Relaxed structures from a DFT study of interstitial H in MgO (Fm-3m)

They can include metastable forms and reference structures, such as a clean host or a free molecule. Learned potentials proposed many of the starting structures, and made any amorphous part.

A periodic cell (HMg39O39, charge +1), relaxed in HSE06:
79
Lattice="-6.306 4.204 6.306 -6.306 -6.306 4.204 6.306 4.204 6.306" pbc="T T T"
Mg 0 0 0.002
O -2.107 -2.112 2.105
Mg -2.114 -0.009 2.104
O -0.002 -0.005 2.109
Mg -4.267 -4.145 4.017
O -4.208 -2.107 4.201
Mg -2.102 -2.102 4.205
Mg -4.2 0.006 4.192
O -2.102 -0.001 4.206
Mg -0.011 -0.002 4.211
O -4.2 2.108 4.212
Mg -2.109 2.105 4.21
O 0.015 2.103 4.182
Mg 2.109 2.093 4.273
Mg -6.376 -4.214 6.295
O -4.198 -4.21 6.303
O -6.288 -2.125 6.298
O -2.099 -2.105 6.31
Mg -4.196 -2.032 6.294
Mg -6.308 -0.001 6.303
O -4.203 0.007 6.299
Mg -2.098 0.01 6.302
O -0.002 0.007 6.297
O -6.298 2.104 6.314
Mg -4.201 2.096 6.301
O -2.106 2.115 6.311
Mg -0.008 2.109 6.305
O 2.104 2.107 6.308
O 4.209 4.203 6.308
O -8.413 -2.098 8.413
Mg -6.307 -2.106 8.403
O -4.203 -2.128 8.383
Mg -2.099 -2.091 8.417
Mg -8.401 -0.006 8.395
O -6.312 -0.012 8.41
Mg -4.204 -0.015 8.406
O -2.104 -0.001 8.402
Mg -0.025 0.004 8.379
Mg -6.33 2.073 8.411
O -4.21 2.056 8.413
Mg -2.095 2.095 8.408
O -0.005 2.109 8.404
Mg 2.101 2.124 8.384
Mg 0.007 4.199 8.406
O 2.1 4.203 8.405
O -2.15 4.251 8.416
Mg -4.265 4.023 8.466
Mg -8.416 -2.09 10.52
O -6.311 -2.099 10.511
Mg -4.201 -2.095 10.508
Mg -6.3 -0.007 10.502
O -4.207 -0.009 10.504
Mg -2.113 -0.002 10.5
O -0.002 0.005 10.504
O -6.306 2.092 10.51
Mg -4.2 2.075 10.532
O -2.101 2.104 10.505
Mg -0.008 2.113 10.504
O -4.208 4.203 10.502
Mg -2.099 4.206 10.513
O 0.002 4.208 10.505
O -2.098 6.314 10.507
Mg 0.026 6.309 10.537
O -10.515 -2.051 10.558
O -8.46 0.005 10.557
H -9.944 -0.559 12.041
O -6.257 0.005 12.619
Mg -4.188 -0.004 12.611
O -2.105 -0.001 12.61
Mg -6.282 2.125 12.61
O -4.199 2.102 12.612
Mg -2.105 2.107 12.61
Mg -4.201 4.202 12.601
O -2.097 4.204 12.606
Mg -2.091 6.307 12.617
Mg -8.222 0.058 12.67
O -6.299 2.106 14.714
Mg -4.201 2.092 14.706
O -4.21 4.208 14.666

A periodic cell (HMg39O39, net moment 1 μB), relaxed in HSE06:
79
Lattice="-6.306 4.204 6.306 -6.306 -6.306 4.204 6.306 4.204 6.306" pbc="T T T"
O -2.102 -2.102 2.104
Mg -2.097 0.006 2.106
O 0.008 -0.001 2.112
Mg -4.207 -4.206 4.201
O -4.201 -2.102 4.2
Mg -2.102 -2.102 4.2
Mg -4.207 0.002 4.2
O -2.106 0 4.196
Mg -0.004 -0.001 4.204
O -4.2 2.106 4.201
Mg -2.099 2.103 4.199
O 0 2.104 4.201
Mg 2.076 2.072 4.171
H 3.152 3.153 5.251
Mg -6.312 -4.204 6.299
O -4.206 -4.207 6.299
O -6.315 -2.101 6.292
Mg -4.209 -2.097 6.292
O -2.102 -2.102 6.297
Mg -6.302 -0.003 6.303
O -4.201 0.01 6.293
Mg -2.102 0.002 6.296
O -0.01 -0.013 6.302
O -6.308 2.103 6.301
Mg -4.209 2.101 6.302
O -2.108 2.102 6.298
Mg -0.015 2.093 6.309
O -4.2 4.2 6.302
Mg -2.099 4.203 6.304
O 0 4.202 6.302
O 2.04 2.046 6.36
O -4.266 -2.046 8.347
O -8.414 -2.102 8.409
Mg -6.321 -2.092 8.398
Mg -2.077 -2.073 8.374
Mg -8.408 -0.002 8.411
O -6.316 0.013 8.405
Mg -4.211 0.008 8.399
O -2.102 0.003 8.401
Mg 0.004 0.003 8.405
Mg -6.303 2.105 8.406
O -4.202 2.098 8.405
Mg -2.101 2.101 8.402
O -0.009 2.101 8.415
Mg 2.096 2.098 8.415
Mg -4.206 4.197 8.402
O -2.107 4.194 8.394
Mg -0.006 4.203 8.407
O 2.1 4.207 8.409
Mg -12.599 -2.095 10.516
Mg -4.23 -2.072 10.536
O -8.412 0 10.51
Mg -6.31 0.002 10.504
O -4.206 0.005 10.508
Mg -2.098 0.01 10.511
O 0.007 0.011 10.507
O -6.307 2.102 10.507
Mg -4.207 2.102 10.507
O -2.108 2.102 10.507
Mg -0.001 2.102 10.506
O -4.206 4.199 10.506
Mg -2.098 4.194 10.502
O 0.007 4.194 10.506
O -2.041 6.248 10.45
Mg 0.014 6.299 10.498
O -2.041 -2.044 10.563
Mg -8.403 -0.006 12.601
O -6.298 0 12.596
Mg -4.206 0.006 12.611
O -2.107 0.011 12.619
Mg -6.303 2.099 12.607
O -4.202 2.106 12.608
Mg -2.101 2.103 12.611
Mg -4.211 4.196 12.614
O -2.102 4.2 12.611
Mg -2.077 6.277 12.639
O -6.308 2.101 14.713
Mg -4.209 2.103 14.711
O -4.201 4.194 14.721

A periodic cell (HMg39O39, charge -1), relaxed in HSE06:
79
Lattice="-6.306 4.204 6.306 -6.306 -6.306 4.204 6.306 4.204 6.306" pbc="T T T"
O -2.11 -2.092 2.101
Mg -2.084 0.019 2.119
O 0.037 0.005 2.14
Mg -6.285 -6.288 4.222
Mg -4.198 -4.205 4.212
O -4.192 -2.102 4.2
Mg -2.098 -2.102 4.201
Mg -4.198 0.001 4.189
O -2.099 0.002 4.201
Mg 0.011 0.005 4.215
O -4.199 2.108 4.193
Mg -2.097 2.107 4.204
O 0.002 2.106 4.208
Mg 2.127 2.131 4.231
H 3.158 3.151 5.251
Mg -6.299 -4.195 6.314
O -4.199 -4.202 6.309
O -6.344 -2.093 6.272
Mg -4.224 -2.084 6.282
O -2.111 -2.112 6.3
Mg -6.315 0.012 6.294
O -4.206 0.038 6.264
Mg -2.113 -0.016 6.308
O -0.039 -0.041 6.308
O -6.309 2.11 6.299
Mg -4.21 2.106 6.297
O -2.108 2.094 6.296
Mg -0.022 2.081 6.321
O -4.199 4.198 6.311
Mg -2.097 4.199 6.299
Mg 2.128 4.175 6.27
O 1.946 1.947 6.457
O -4.362 -1.945 8.25
O -8.415 -2.094 8.411
Mg -6.33 -2.08 8.386
Mg -2.132 -2.133 8.432
Mg -8.42 0.016 8.4
O -6.346 0.042 8.399
Mg -4.224 0.022 8.384
O -2.109 -0.006 8.406
Mg -0.009 -0.012 8.413
Mg -6.32 2.116 8.399
O -4.209 2.104 8.403
Mg -2.109 2.091 8.403
O -0.037 2.092 8.435
Mg 2.083 2.084 8.425
Mg -4.195 4.21 8.421
O -2.102 4.167 8.367
Mg 0.007 4.195 8.393
O 2.108 4.202 8.398
O -1.947 6.155 10.354
O -6.305 -2.105 10.499
O -8.405 -0.002 10.507
Mg -6.294 -0.005 10.492
O -4.197 0.002 10.496
Mg -2.085 0.018 10.523
O 0.035 0.03 10.516
O -6.307 2.102 10.507
Mg -4.21 2.102 10.507
O -2.116 2.102 10.507
Mg -0.001 2.102 10.507
O -4.197 4.203 10.517
Mg -2.084 4.185 10.49
O 0.036 4.174 10.497
Mg 0.022 6.288 10.486
O -1.949 -1.952 10.658
Mg -8.389 -0.02 12.589
O -6.268 -0.005 12.567
Mg -4.194 -0.006 12.592
O -2.102 0.037 12.646
Mg -6.32 2.088 12.614
O -4.209 2.101 12.61
Mg -2.11 2.113 12.61
Mg -4.224 4.183 12.629
O -2.109 4.209 12.607
Mg -2.131 6.336 12.581
O -6.31 2.094 14.714
Mg -4.211 2.098 14.716
O -4.206 4.166 14.749

A periodic cell (HMg39O39, charge +1), relaxed in DD-RSH-CAM:
79
Lattice="-6.306 4.204 6.306 -6.306 -6.306 4.204 6.306 4.204 6.306" pbc="T T T"
O -2.105 -2.112 2.104
Mg -2.107 -0.009 2.103
O 0.004 -0.005 2.109
Mg -4.262 -4.148 4.015
Mg -6.306 -6.303 4.206
O -4.211 -2.109 4.196
Mg -2.105 -2.105 4.206
Mg -4.203 0.005 4.193
O -2.106 -0.001 4.205
Mg -0.015 -0.001 4.21
O -4.197 2.108 4.214
Mg -2.107 2.106 4.211
O 0.016 2.102 4.184
Mg 2.111 2.097 4.276
Mg -6.385 -4.212 6.296
O -4.208 -4.204 6.309
O -6.288 -2.121 6.3
O -2.096 -2.108 6.31
Mg -4.195 -2.03 6.293
Mg -6.31 0.001 6.301
O -4.204 0.001 6.3
Mg -2.099 0.008 6.301
O -0.003 0.007 6.297
O -6.297 2.104 6.313
Mg -4.201 2.089 6.302
O -2.107 2.112 6.312
Mg -0.009 2.111 6.306
O 2.104 2.107 6.304
O 4.208 4.204 6.306
O -8.414 -2.097 8.411
Mg -6.307 -2.108 8.404
O -4.202 -2.121 8.386
Mg -2.098 -2.095 8.416
Mg -8.402 -0.006 8.39
O -6.314 -0.012 8.408
Mg -4.205 -0.007 8.409
O -2.104 -0.004 8.401
Mg -0.026 0.001 8.378
Mg -6.331 2.073 8.411
O -4.21 2.063 8.414
Mg -2.095 2.091 8.408
O -0.006 2.107 8.404
Mg 2.102 2.127 8.378
O -2.143 4.248 8.415
Mg 0.015 4.196 8.407
O 2.107 4.203 8.406
Mg -4.261 4.021 8.466
Mg -8.419 -2.089 10.52
O -6.312 -2.097 10.513
Mg -4.202 -2.095 10.511
Mg -6.291 -0.006 10.499
O -4.199 -0.01 10.505
Mg -2.107 -0.002 10.499
O 0.005 0.007 10.503
O -6.308 2.092 10.511
Mg -4.203 2.072 10.532
O -2.105 2.103 10.504
Mg -0.012 2.113 10.507
O -4.211 4.202 10.505
Mg -2.102 4.206 10.509
O 0 4.207 10.505
O -2.094 6.313 10.506
Mg 0.031 6.308 10.537
O -10.517 -2.058 10.555
O -8.452 0.004 10.554
H -9.964 -0.542 12.062
O -6.264 0.004 12.617
Mg -4.194 -0.004 12.613
O -2.11 -0.001 12.61
Mg -6.278 2.125 12.61
O -4.197 2.102 12.608
Mg -2.105 2.108 12.609
Mg -4.202 4.201 12.606
O -2.098 4.206 12.603
Mg -2.09 6.309 12.616
Mg -8.221 0.056 12.67
O -6.296 2.104 14.714
Mg -4.201 2.093 14.7
O -4.211 4.21 14.671

A periodic cell (HMg39O39, net moment 1 μB), relaxed in DD-RSH-CAM:
79
Lattice="-6.306 4.204 6.306 -6.306 -6.306 4.204 6.306 4.204 6.306" pbc="T T T"
O -2.103 -2.102 2.101
Mg -2.095 0.008 2.109
O 0.011 0 2.111
Mg -6.297 -6.299 4.208
Mg -4.204 -4.205 4.204
O -4.201 -2.102 4.2
Mg -2.103 -2.102 4.201
Mg -4.204 0.001 4.197
O -2.103 0.001 4.198
Mg -0.004 -0.005 4.203
O -4.205 2.105 4.199
Mg -2.103 2.105 4.2
O -0.002 2.1 4.2
Mg 2.07 2.071 4.17
H 3.152 3.153 5.251
Mg -6.311 -4.201 6.299
O -4.205 -4.207 6.303
O -6.318 -2.1 6.292
Mg -4.212 -2.095 6.292
O -2.103 -2.102 6.3
Mg -6.303 -0.003 6.3
O -4.205 0.012 6.29
Mg -2.106 0.003 6.296
O -0.013 -0.012 6.303
O -6.306 2.101 6.304
Mg -4.205 2.102 6.3
O -2.103 2.101 6.299
Mg -0.011 2.094 6.31
O -4.205 4.201 6.304
Mg -2.103 4.201 6.303
O 2.041 2.041 6.363
O -4.265 -2.041 8.344
O -8.409 -2.101 8.408
Mg -6.317 -2.094 8.397
Mg -2.072 -2.072 8.373
Mg -8.412 -0.003 8.411
O -6.319 0.012 8.404
Mg -4.213 0.01 8.396
O -2.103 0 8.402
Mg 0.003 0.003 8.407
Mg -6.304 2.105 8.409
O -4.205 2.1 8.404
Mg -2.104 2.099 8.403
O -0.012 2.1 8.415
Mg 2.094 2.095 8.416
Mg -4.202 4.197 8.402
O -2.103 4.191 8.393
Mg -0.005 4.201 8.408
O 2.101 4.207 8.405
O -2.043 6.245 10.446
O -6.308 -2.1 10.507
Mg -4.236 -2.071 10.537
O -8.409 -0.001 10.509
Mg -6.31 0.005 10.504
O -4.205 0.002 10.507
Mg -2.096 0.011 10.513
O 0.01 0.01 10.509
O -6.307 2.102 10.507
Mg -4.205 2.102 10.507
O -2.107 2.102 10.507
Mg -0.001 2.102 10.507
O -4.205 4.202 10.506
Mg -2.096 4.193 10.5
O 0.01 4.194 10.504
Mg 0.009 6.299 10.499
O -2.043 -2.042 10.567
Mg -8.401 -0.008 12.598
O -6.295 -0.001 12.596
Mg -4.202 0.006 12.611
O -2.103 0.013 12.621
Mg -6.304 2.099 12.604
O -4.205 2.104 12.609
Mg -2.104 2.105 12.61
Mg -4.213 4.194 12.617
O -2.103 4.204 12.611
Mg -2.072 6.276 12.639
O -6.306 2.102 14.709
Mg -4.205 2.102 14.714
O -4.205 4.192 14.723

A periodic cell (HMg39O39, charge -1), relaxed in DD-RSH-CAM:
79
Lattice="-6.306 4.204 6.306 -6.306 -6.306 4.204 6.306 4.204 6.306" pbc="T T T"
O -2.109 -2.093 2.103
Mg -2.083 0.021 2.117
O 0.039 0.005 2.141
Mg -6.287 -6.287 4.223
Mg -4.199 -4.205 4.212
O -4.192 -2.102 4.2
Mg -2.099 -2.102 4.201
Mg -4.199 0.001 4.189
O -2.1 0.002 4.199
Mg 0.011 0.004 4.214
O -4.201 2.109 4.193
Mg -2.098 2.107 4.204
O 0.001 2.105 4.207
Mg 2.123 2.127 4.227
H 3.157 3.151 5.251
Mg -6.299 -4.195 6.314
O -4.199 -4.203 6.308
O -6.345 -2.092 6.271
Mg -4.225 -2.082 6.284
O -2.109 -2.111 6.299
Mg -6.315 0.012 6.293
O -4.205 0.04 6.262
Mg -2.112 -0.015 6.306
O -0.041 -0.043 6.308
O -6.308 2.109 6.3
Mg -4.21 2.106 6.297
O -2.107 2.095 6.295
Mg -0.021 2.079 6.322
O -4.201 4.197 6.31
Mg -2.097 4.199 6.3
Mg 2.124 4.178 6.274
O 1.941 1.943 6.461
O -4.367 -1.94 8.245
O -8.414 -2.095 8.412
Mg -6.328 -2.079 8.385
Mg -2.128 -2.129 8.428
Mg -8.419 0.016 8.401
O -6.347 0.043 8.4
Mg -4.225 0.021 8.383
O -2.109 -0.004 8.405
Mg -0.009 -0.012 8.414
Mg -6.319 2.115 8.4
O -4.208 2.102 8.403
Mg -2.108 2.092 8.403
O -0.038 2.092 8.436
Mg 2.082 2.083 8.423
Mg -4.196 4.208 8.42
O -2.102 4.165 8.366
Mg 0.008 4.194 8.393
O 2.107 4.203 8.399
O -1.942 6.15 10.35
O -6.305 -2.105 10.5
O -8.406 -0.002 10.509
Mg -6.295 -0.004 10.494
O -4.198 0.004 10.497
Mg -2.084 0.017 10.525
O 0.036 0.031 10.517
O -6.307 2.102 10.507
Mg -4.209 2.102 10.507
O -2.116 2.102 10.507
Mg -0.001 2.102 10.507
O -4.198 4.201 10.516
Mg -2.083 4.187 10.488
O 0.037 4.172 10.497
Mg 0.02 6.286 10.484
O -1.944 -1.948 10.663
Mg -8.388 -0.021 12.591
O -6.267 -0.005 12.566
Mg -4.195 -0.004 12.593
O -2.103 0.038 12.647
Mg -6.319 2.089 12.613
O -4.208 2.103 12.611
Mg -2.109 2.112 12.61
Mg -4.225 4.184 12.631
O -2.109 4.208 12.608
Mg -2.127 6.332 12.585
O -6.309 2.095 14.713
Mg -4.211 2.098 14.716
O -4.206 4.164 14.751
